Relaxed structures: La2YAl3O9

Biaxial strain was applied to La2YAl3O9 in the (001) plane. Positive strain is tensile. The atoms and the rest of the lattice relaxed, so that the only stress is the imposed one.

La2YAl3O9 (Cmmm), +1.2% biaxial strain in the (001) plane, relaxed in PBE (VASP):
{"group": "Cmmm", "cell": {"a": 5.412, "b": 16.218, "c": 3.746}, "sites": [["Al", "2a", 0, 0, 0], ["Al", "4i", 0, 0.3349, 0], ["La", "4j", 0, 0.1653, 0.5], ["O", "2d", 0, 0, 0.5], ["O", "4e", 0.25, 0.25, 0], ["O", "4j", 0, 0.337, 0.5], ["O", "8p", 0.2461, 0.4187, 0], ["Y", "2c", 0, 0.5, 0.5]]}

La2YAl3O9 (Cmmm), +2.4% biaxial strain in the (001) plane, relaxed in PBE (VASP):
{"group": "Cmmm", "cell": {"a": 5.476, "b": 16.41, "c": 3.716}, "sites": [["Al", "2a", 0, 0, 0], ["Al", "4i", 0, 0.3351, 0], ["La", "4j", 0, 0.1654, 0.5], ["O", "2d", 0, 0, 0.5], ["O", "4e", 0.25, 0.25, 0], ["O", "4j", 0, 0.3366, 0.5], ["O", "8p", 0.2458, 0.4188, 0], ["Y", "2c", 0, 0.5, 0.5]]}

La2YAl3O9 (Cmmm), +3.6% biaxial strain in the (001) plane, relaxed in PBE (VASP):
{"group": "Cmmm", "cell": {"a": 5.54, "b": 16.603, "c": 3.687}, "sites": [["Al", "2a", 0, 0, 0], ["Al", "4i", 0, 0.3352, 0], ["La", "4j", 0, 0.1656, 0.5], ["O", "2d", 0, 0, 0.5], ["O", "4e", 0.25, 0.25, 0], ["O", "4j", 0, 0.3362, 0.5], ["O", "8p", 0.2454, 0.4189, 0], ["Y", "2c", 0, 0.5, 0.5]]}

La2YAl3O9 (Cmmm), +3.6% biaxial strain in the (001) plane, other dimensions held, relaxed in PBE (VASP):
{"group": "Cmmm", "cell": {"a": 5.54, "b": 16.603, "c": 3.778}, "sites": [["Al", "2a", 0, 0, 0], ["Al", "4i", 0, 0.3352, 0], ["La", "4j", 0, 0.1653, 0.5], ["O", "2d", 0, 0, 0.5], ["O", "4e", 0.25, 0.25, 0], ["O", "4j", 0, 0.3371, 0.5], ["O", "8p", 0.2463, 0.4187, 0], ["Y", "2c", 0, 0.5, 0.5]]}
